Sr2NiTeO6 (P4/mbm)

This crystal was built from Sr2NiTeO6 (I4/m) by rearranging the Ni and Te atoms into a pattern of space group P4/mbm.

We optimised the atoms and lattice with plane-wave PBE, keeping the symmetry. For comparison we relaxed it with the machine-learned potential SevenNet-0.

Computing times, on virtual CPUs of a shared Intel Xeon (Granite Rapids) server
Method | k-points | One run
PBE | 6×6×4 | 95 s on 4 CPUs
r2SCAN | 6×6×4 | 3.2 min on 4 CPUs
SevenNet-0 | n/a | under 1 s on 1 CPU
One run is the wall time to compute the 20-atom cell from scratch, at fixed geometry with those k-points, plus any analysis of its bands, orbitals and charges, which differs between methods.

The density of states is a broadened average over interpolated bands, and can be 20% or more from the value at the Fermi level itself. PBE often misses the gap of magnetic compounds like this one. The spins were started parallel, and another order may lie lower.

Property | Method and value
Formation energy (eV/atom) | PBE gives −1.739
Spin moment per atom (μB) | PBE gives 0.05
Volume per atom (Å³) | PBE gives 13.05, SevenNet-0 gives 13.10
Density of states within 0.4 eV of E_F (states/eV per atom) | PBE gives 0.31

It has no band gap in PBE, and the states at the Fermi level are mainly Ni d and O p. r2SCAN in a DFT program disagrees on the density of states within 0.4 eV of E_F, giving 0.15 states/eV per atom. The hybrid HSE06 in a DFT program has no result, as its electronic state failed the program's own checks.

A sample of this composition has been made, with a cell that fits C2/m (Bijelić et al., 2020).

At 0 K, SevenNet-0 finds it unstable, with imaginary vibration at the zone centre (down to 70i cm⁻¹). In PBE another ordering, of space group I4/m, lies 64 meV/atom lower.

The crystal is tetragonal (P4/mbm). Its primitive cell in extended XYZ format, in Å:
20
Lattice="0 0 5.4454 0 5.4454 0 -8.8014 0 0" pbc="T T T"
O -2.555 0 0
O -6.423 2.723 2.723
O -6.423 0 0
O -2.555 2.723 2.723
O -4.489 1.769 0.954
O -0.088 4.104 4.064
O -0.088 1.342 1.381
O -4.489 3.676 4.492
O -4.489 4.492 1.769
O -0.088 1.381 4.104
O -0.088 4.064 1.342
O -4.489 0.954 3.676
Ni -0.088 0 0
Ni -0.088 2.723 2.723
Te -4.489 2.723 2.723
Te -4.489 0 0
Sr -7.11 2.723 0
Sr -1.868 0 2.723
Sr -7.11 0 2.723
Sr -1.868 2.723 0